Hexagonal K3Mn2NiF9 from first principles

The starting structure is that of RbNiF3 (P63/mmc), with the Ni on one of its sites replaced by Mn, and Rb replaced by K.

Method
VASP relaxed the atoms and the lattice in PBE+U, with PBE PAW potentials (F, K_sv, Mn_pv, Ni_pv), a 520 eV cutoff, Gaussian smearing of 0.05 eV, U = 3.9 eV on Mn d, U = 6.2 eV on Ni d and 5×5×2 k-points along the computed cell's own vectors. r2SCAN was run once at that geometry, with no U, from the same starting spins. The spins are collinear and spin–orbit coupling is left out, so no moment has an orbital part. An atom's moment is the part within a sphere round it, so the atoms' moments needn't add up to the cell's. In a test, such moments on V to Ni lay typically 0.2 to 0.4 μB from measured ordered moments. In a test, a search of spin orders like the one below ended with antiparallel spins for three in four known antiferromagnets, and with parallel ones for seven in eight ferromagnets.

Computing times, on virtual CPUs of a shared server
Method | k-points | Work | Runs | Total CPU time
PBE+U (VASP) | 5×5×2 | 1 cell of 30 atoms, relaxed | 6 | 5.8 h
r2SCAN (VASP) | 5×5×2 | 1 cell of 30 atoms, fixed geometry | 1 | 2.6 h
A total includes any relaxation, mostly from another method's geometry, and further runs for band edges, spin states, other properties or references, whose cells and meshes can differ.

The PBE+U formation energy is against the pure elements, each relaxed by the same method but with no U on Mn or Ni. It includes the fitted corrections of Wang et al. (2021) that the Materials Project uses: −0.462 eV for each F, −1.668 eV for each Mn and −2.541 eV for each Ni. In a test on known compounds, such values lay typically 0.05 eV per atom from measured enthalpies, and over 0.18 in one case of ten. It doesn't show whether the crystal is stable against other compounds.

Structure
The crystal is hexagonal (P63/mmc). Its 30-atom cell in extended XYZ format, in Å:
30
Lattice="5.9746 0 0 -2.9873 5.1742 0 0 0 14.753" pbc="T T T"
F 0 1.657 13.582
F 1.552 4.345 13.582
F -1.552 4.345 13.582
F 4.539 0.829 6.206
F 1.435 0.829 1.171
F 2.987 3.517 6.206
F 1.435 0.829 6.206
F 0 1.657 8.547
F -1.552 4.345 8.547
F 4.539 0.829 1.171
F 2.987 3.517 1.171
F 1.552 4.345 8.547
F -1.402 2.64 11.065
F 2.987 0.105 3.688
F 1.585 2.534 3.688
F 1.402 2.64 11.065
F 0 5.069 11.065
F 4.39 2.534 3.688
K 2.987 1.725 13.252
K 0 3.449 5.875
K 0 3.449 1.501
K 2.987 1.725 8.878
K 0 0 3.688
K 0 0 11.065
Mn 2.987 1.725 2.238
Mn 0 3.449 9.615
Mn 0 3.449 12.515
Mn 2.987 1.725 5.138
Ni 0 0 0
Ni 0 0 7.376

Spin moments in μB, in the same order of atoms:
PBE+U: 0.00 0.00 0.00 0.00 0.00 0.00 0.00 0.00 0.00 0.00 0.00 0.00 0.00 0.00 0.00 0.00 0.00 0.00 0.00 0.00 0.00 0.00 0.00 0.00 4.65 −4.65 4.65 −4.65 −1.82 1.82
r2SCAN: 0.00 0.00 0.00 0.00 0.00 0.00 0.00 0.00 0.00 0.00 0.00 0.00 0.00 0.00 0.00 0.00 0.00 0.00 0.00 0.00 0.00 0.00 0.00 0.00 4.57 −4.57 4.57 −4.57 −1.71 1.71

Results
Net spin moment of the 30-atom cell: PBE+U gives 0.00 μB, r2SCAN gives 0.00 μB
Formation energy: PBE+U gives −2.891 eV/atom
Volume: PBE+U gives 15.20 Å³ per atom

In PBE+U the state given has antiparallel spins that cancel, and a gap at the computed k-points. Its spins started with sizes of 5 μB on Mn and 3 μB on Ni. The crystal was first relaxed from a start with parallel spins, and two other patterns of signs were then tried at that geometry. The lower lay 30 meV per atom of Mn or Ni below the first state, so it was relaxed in its turn and is the one given. The first had parallel spins, with a net moment of 24.00 μB for this cell. An order that wasn't tried may lie lower. The relaxation kept the symmetry of the atoms and their starting spins. Any distortions of under 0.02 Å were then averaged out.